Relaxed structures: HfTiN2

One point defect at a time was put into HfTiN2: Hf-on-Ti antisite; Hf vacancy. The perfect cell has 32 atoms. Its lattice was held, and the atoms relaxed.

A neutral Hf-on-Ti antisite in HfTiN2 (Pmmn), 32-atom cell, relaxed in r2SCAN (VASP):
{"group": "Fmm2", "cell": {"a": 8.79, "b": 12.459, "c": 12.413}, "sites": [["Hf", "4a", 0, 0, 0.4309], ["Hf", "4a", 0, 0, 0.6908], ["Hf", "4a", 0, 0, 0.9353], ["Hf", "8c", 0, 0.2495, 0.4328], ["Hf", "16e", 0.2481, 0.1261, 0.0662], ["N", "8b", 0.25, 0.25, 0.1896], ["N", "8b", 0.25, 0.25, 0.4365], ["N", "8c", 0, 0.1248, 0.3098], ["N", "8c", 0, 0.1252, 0.0637], ["N", "8c", 0, 0.1252, 0.5626], ["N", "8c", 0, 0.1258, 0.8116], ["N", "8d", 0.248, 0, 0.1898], ["N", "8d", 0.2499, 0, 0.4366], ["Ti", "4a", 0, 0, 0.1916], ["Ti", "8c", 0, 0.2481, 0.1922], ["Ti", "16e", 0.2471, 0.1274, 0.3091]]}

A neutral Hf-on-Ti antisite in HfTiN2 (Pmmn), 32-atom cell, relaxed in PBEsol (VASP):
{"group": "Fmm2", "cell": {"a": 8.746, "b": 12.363, "c": 12.323}, "sites": [["Hf", "4a", 0, 0, 0.4315], ["Hf", "4a", 0, 0, 0.6904], ["Hf", "4a", 0, 0, 0.9356], ["Hf", "8c", 0, 0.2495, 0.4334], ["Hf", "16e", 0.2483, 0.126, 0.0658], ["N", "8b", 0.25, 0.25, 0.191], ["N", "8b", 0.25, 0.25, 0.4353], ["N", "8c", 0, 0.125, 0.3086], ["N", "8c", 0, 0.1252, 0.0648], ["N", "8c", 0, 0.1259, 0.5633], ["N", "8c", 0, 0.1265, 0.8108], ["N", "8d", 0.2471, 0, 0.1909], ["N", "8d", 0.25, 0, 0.4354], ["Ti", "4a", 0, 0, 0.191], ["Ti", "8c", 0, 0.2482, 0.1913], ["Ti", "16e", 0.2471, 0.1269, 0.3097]]}

A neutral Hf vacancy in HfTiN2 (Pmmn), 32-atom cell, relaxed in r2SCAN (VASP):
{"group": "Fmm2", "cell": {"a": 8.79, "b": 12.459, "c": 12.413}, "sites": [["Hf", "4a", 0, 0, 0.4303], ["Hf", "8c", 0, 0.2441, 0.9328], ["Hf", "16e", 0.2453, 0.1222, 0.0642], ["N", "8b", 0.25, 0.25, 0.1895], ["N", "8b", 0.25, 0.25, 0.4367], ["N", "8c", 0, 0.1251, 0.5628], ["N", "8c", 0, 0.1265, 0.3106], ["N", "8c", 0, 0.1269, 0.8066], ["N", "8c", 0, 0.1304, 0.0689], ["N", "8d", 0.2445, 0, 0.4369], ["N", "8d", 0.2491, 0, 0.6897], ["Ti", "4a", 0, 0, 0.1897], ["Ti", "4a", 0, 0, 0.7003], ["Ti", "8c", 0, 0.2471, 0.1915], ["Ti", "16e", 0.2414, 0.1212, 0.8094]]}

A neutral Hf vacancy in HfTiN2 (Pmmn), 32-atom cell, relaxed in PBEsol (VASP):
{"group": "Fmm2", "cell": {"a": 8.746, "b": 12.363, "c": 12.323}, "sites": [["Hf", "4a", 0, 0, 0.4306], ["Hf", "8c", 0, 0.2443, 0.9334], ["Hf", "16e", 0.2456, 0.1225, 0.0641], ["N", "8b", 0.25, 0.25, 0.1907], ["N", "8b", 0.25, 0.25, 0.4354], ["N", "8c", 0, 0.1249, 0.5637], ["N", "8c", 0, 0.1257, 0.8068], ["N", "8c", 0, 0.1263, 0.3095], ["N", "8c", 0, 0.129, 0.0691], ["N", "8d", 0.2462, 0, 0.4355], ["N", "8d", 0.2492, 0, 0.6911], ["Ti", "4a", 0, 0, 0.1886], ["Ti", "4a", 0, 0, 0.6985], ["Ti", "8c", 0, 0.2478, 0.1912], ["Ti", "16e", 0.241, 0.1217, 0.81]]}
